Ca7MnRh2O12 (R32)

The starting structure is that of Ca7CuPt2O12 (C2), with Cu replaced by Mn, and Pt replaced by Rh.

Method
VASP relaxed the atoms and the lattice in PBE+U, with PBE PAW potentials (O, Ca_pv, Mn_pv, Rh_pv), a 520 eV cutoff, Gaussian smearing of 0.05 eV, U = 3.9 eV on Mn d and 4×4×4 k-points along the computed cell's own vectors. r2SCAN was run once at that geometry, with no U, from the same starting spins. The spins are collinear and spin–orbit coupling is left out, so no moment has an orbital part. An atom's moment is the part within a sphere round it, so the atoms' moments needn't add up to the cell's. In a test, such moments on V to Ni lay typically 0.2 to 0.4 μB from measured ordered moments.

Computing times, on virtual CPUs of a shared server
Method | k-points | Work | Runs | Total CPU time
PBE+U (VASP) | 4×4×4 | 1 cell of 22 atoms, relaxed | 12 | 18 h
r2SCAN (VASP) | 4×4×4 | 1 cell of 22 atoms, fixed geometry | 1 | 62 min
A total includes any relaxation, mostly from another method's geometry, and further runs for band edges, spin states, other properties or references, whose cells and meshes can differ.

In a metal, r2SCAN tends to overstate moments. The PBE+U formation energy is against the pure elements, each relaxed by the same method but with no U on Mn. It includes the fitted corrections of Wang et al. (2021) that the Materials Project uses: −0.687 eV for each O and −1.668 eV for each Mn. In a test on known compounds, such values lay typically 0.05 eV per atom from measured enthalpies, and over 0.18 in one case of ten. It doesn't show whether the crystal is stable against other compounds.

Results
Net spin moment of the 22-atom cell: PBE+U gives 3.00 μB, r2SCAN gives 2.99 μB
Formation energy: PBE+U gives −2.666 eV/atom
Volume: PBE+U gives 12.64 Å³ per atom

In PBE+U the state given has antiparallel spins that don't cancel, and no gap or one of under 0.1 eV. Its spins started with sizes of 5 μB on Mn and 1 μB on Rh. The crystal was first relaxed from a start with parallel spins, and two other patterns of signs were then tried at that geometry. Both ended with much the same moments as the first. An order that wasn't tried may lie lower. The relaxation kept the symmetry of the atoms and their starting spins. Any distortions of under 0.02 Å were then averaged out. The crystal started in the space group C2 and ended in R32.

Structure
The crystal is trigonal, R32 (No. 155, hexagonal axes), with a = 9.314 Å, c = 11.102 Å. These and the sites are of the conventional cell, and the computed one has 22 atoms.

Element | Site | Position | Spin moment in PBE+U (μB) | Spin moment in r2SCAN (μB)
O | 18f | 0.0264, 0.1832, 0.1368 | −0.05 | −0.04
O | 18f | 0.1905, 0.1607, 0.3539 | −0.04 | −0.03
Ca | 9e | 0, 0.6351, 1/2 | 0.00 | 0.00
Ca | 9d | 0, 0.3614, 0 | 0.01 | 0.01
Ca | 3b | 0, 0, 1/2 | 0.00 | 0.00
Mn | 3a | 0, 0, 0 | 4.41 | 4.12
Rh | 6c | 0, 0, 0.2479 | −0.46 | −0.40